Relaxed structures: HfO2

In HfO2, one Hf atom in 8 was replaced by Ti, Cu or Nb. All runs used one cell of 24 atoms, in which the atoms and the lattice relaxed.

Ti substituting for Hf in HfO2 (Pca21), 1 in 8, relaxed in PBEsol:
24
Lattice="0.0067 4.9611 -4.998 0.0118 -4.9959 -5.0325 -5.2115 4.9812 0.0268" pbc="T T T"
O -0.638 -0.268 -8.173
O -3.986 2.683 -7.562
O -1.392 2.269 -7.538
Hf -0.14 -1.374 -6.276
Hf -2.76 1.314 -6.269
Hf -0.157 3.612 -6.314
Hf -2.772 6.284 -6.317
O -1.887 -0.396 -5.626
O -1.933 4.578 -5.636
O -4.496 5.306 -5.555
O -4.534 0.352 -5.545
O -3.793 7.652 -5.057
O -1.156 -2.754 -5.019
O -1.202 2.272 -5.036
O -3.815 2.673 -5.043
Hf -2.408 -1.366 -3.798
Ti -4.998 1.253 -3.805
Hf -2.452 3.653 -3.807
Hf -5.024 6.312 -3.769
O -3.306 0.372 -3.156
O -0.71 -0.324 -3.089
O -3.309 5.3 -3.027
O -4.054 2.62 -2.59
O -1.391 2.354 -2.535

Cu substituting for Hf in HfO2 (Pca21), 1 in 8, spin-polarized, relaxed in PBEsol:
24
Lattice="0.0218 4.8571 -4.925 0.0152 -5.0827 -5.149 -5.2081 4.9666 0.1311" pbc="T T T"
O -0.583 -0.481 -8.275
O -3.949 2.566 -7.467
O -1.423 2.178 -7.439
Hf -0.114 -1.46 -6.316
Hf -0.177 3.411 -6.295
Hf -2.717 1.187 -6.238
Hf -2.801 6.197 -6.186
O -4.553 0.24 -5.87
O -1.893 -0.575 -5.688
O -1.971 4.427 -5.601
O -4.501 5.188 -5.435
O -1.165 -2.891 -5.04
O -1.224 2.124 -4.95
O -3.86 2.476 -4.922
O -3.812 7.524 -4.855
Cu -4.914 1.078 -4.031
Hf -2.42 -1.456 -3.815
Hf -2.425 3.592 -3.719
Hf -5.003 6.253 -3.555
O -3.325 0.36 -3.215
O -0.759 -0.385 -3.147
O -3.229 5.307 -2.971
O -1.335 2.301 -2.452
O -3.902 2.75 -2.428

Nb substituting for Hf in HfO2 (Pca21), 1 in 8, spin-polarized, relaxed in PBEsol:
24
Lattice="0.0013 5.0037 -5.0389 -0.0075 -4.9997 -5.035 -5.2129 4.9971 -0.0052" pbc="T T T"
O -0.706 -0.311 -8.148
O -1.371 2.27 -7.609
O -3.984 2.714 -7.607
Hf -2.784 6.338 -6.353
Hf -0.179 -1.336 -6.327
Hf -2.776 1.339 -6.328
Hf -0.173 3.662 -6.349
O -1.93 4.625 -5.666
O -1.926 -0.362 -5.627
O -4.547 0.371 -5.615
O -4.521 5.351 -5.624
O -1.231 -2.737 -5.089
O -1.221 2.299 -5.09
O -3.845 2.708 -5.086
O -3.826 7.71 -5.1
Hf -2.426 -1.36 -3.814
Nb -5.02 1.331 -3.835
Hf -2.429 3.678 -3.828
Hf -5.039 6.343 -3.819
O -0.706 -0.347 -3.111
O -3.31 0.37 -3.146
O -3.313 5.35 -3.099
O -1.38 2.321 -2.573
O -3.993 2.682 -2.588
